Relaxed structures: MgCdGe2P3As

A uniaxial stress strained MgCdGe2P3As along [010]. Positive strain is tensile. Indices refer to the conventional cell of the ordered crystal (P1). The atoms and the rest of the lattice relaxed, so that the only stress is the imposed one.

MgCdGe2P3As (P1), +1.5% uniaxial strain along [010], relaxed in r2SCAN:
8
Lattice="2.9246 -2.8846 5.3814 2.9074 2.8844 5.3801 -5.9208 -0.0025 -0.0003" pbc="T T T"
Mg -4.404 -0.008 1.406
P -0.236 1.36 2.663
Ge -1.487 -0.08 4.024
P -0.057 -1.328 5.394
As -2.987 1.247 5.402
Ge 1.396 -0.078 6.736
P 0.136 1.39 8.055
Cd 4.315 -0.012 9.363

MgCdGe2P3As (P1), +1.5% uniaxial strain along [010], relaxed in PBEsol:
8
Lattice="2.9164 -2.8726 5.3746 2.895 2.8647 5.3714 -5.9009 0.0018 0.0003" pbc="T T T"
Mg -4.381 -0.001 1.416
P -0.23 1.355 2.661
Ge -1.484 -0.081 4.022
P -0.049 -1.336 5.378
As -2.983 1.26 5.391
Ge 1.391 -0.081 6.723
P 0.123 1.369 8.051
Cd 4.295 -0.019 9.342

MgCdGe2P3As (P1), +3% uniaxial strain along [010], relaxed in r2SCAN:
8
Lattice="2.9681 -2.8767 5.3421 2.9495 2.8757 5.3409 -6.0083 -0.0014 0" pbc="T T T"
Mg -4.47 -0.008 1.406
P -0.248 1.355 2.642
Ge -1.508 -0.079 3.999
P -0.057 -1.327 5.355
As -3.033 1.247 5.363
Ge 1.417 -0.078 6.683
P 0.146 1.386 7.997
Cd 4.379 -0.012 9.287

MgCdGe2P3As (P1), +3% uniaxial strain along [010], relaxed in PBEsol:
8
Lattice="2.9601 -2.8639 5.335 2.9367 2.8545 5.3319 -5.9881 0.0037 0.0005" pbc="T T T"
Mg -4.446 0.001 1.417
P -0.242 1.35 2.639
Ge -1.505 -0.08 3.998
P -0.048 -1.336 5.339
As -3.029 1.261 5.351
Ge 1.412 -0.081 6.669
P 0.133 1.364 7.992
Cd 4.358 -0.02 9.263

MgCdGe2P3As (P1), +4.5% uniaxial strain along [010], relaxed in r2SCAN:
8
Lattice="3.0115 -2.8705 5.3019 2.9913 2.8685 5.3009 -6.0958 -0.0001 0.0006" pbc="T T T"
Mg -4.535 -0.006 1.405
P -0.26 1.352 2.62
Ge -1.53 -0.078 3.973
P -0.057 -1.326 5.316
As -3.079 1.247 5.323
Ge 1.436 -0.078 6.629
P 0.155 1.383 7.937
Cd 4.441 -0.012 9.21

MgCdGe2P3As (P1), +4.5% uniaxial strain along [010], relaxed in PBEsol:
8
Lattice="3.0037 -2.8567 5.2942 2.9781 2.8456 5.2914 -6.0753 0.0058 0.001" pbc="T T T"
Mg -4.511 0.003 1.418
P -0.255 1.345 2.616
Ge -1.527 -0.079 3.973
P -0.048 -1.336 5.299
As -3.076 1.262 5.311
Ge 1.432 -0.081 6.615
P 0.142 1.36 7.931
Cd 4.42 -0.021 9.183

MgCdGe2P3As (P1), +4.5% uniaxial strain along [010], other dimensions held, relaxed in r2SCAN:
8
Lattice="3.0106 -2.8938 5.4203 2.9939 2.8948 5.4189 -6.0958 -0.0037 -0.0004" pbc="T T T"
Mg -4.535 -0.01 1.423
P -0.257 1.365 2.682
Ge -1.529 -0.08 4.056
P -0.057 -1.331 5.433
As -3.079 1.248 5.438
Ge 1.437 -0.078 6.781
P 0.156 1.394 8.116
Cd 4.443 -0.01 9.425

MgCdGe2P3As (P1), +4.5% uniaxial strain along [010], other dimensions held, relaxed in PBEsol:
8
Lattice="3.0019 -2.8829 5.4136 2.9815 2.8762 5.4102 -6.0753 0.0002 0.0001" pbc="T T T"
Mg -4.512 -0.003 1.433
P -0.25 1.362 2.681
Ge -1.525 -0.081 4.055
P -0.048 -1.341 5.417
As -3.076 1.261 5.426
Ge 1.432 -0.082 6.769
P 0.143 1.374 8.111
Cd 4.422 -0.017 9.402
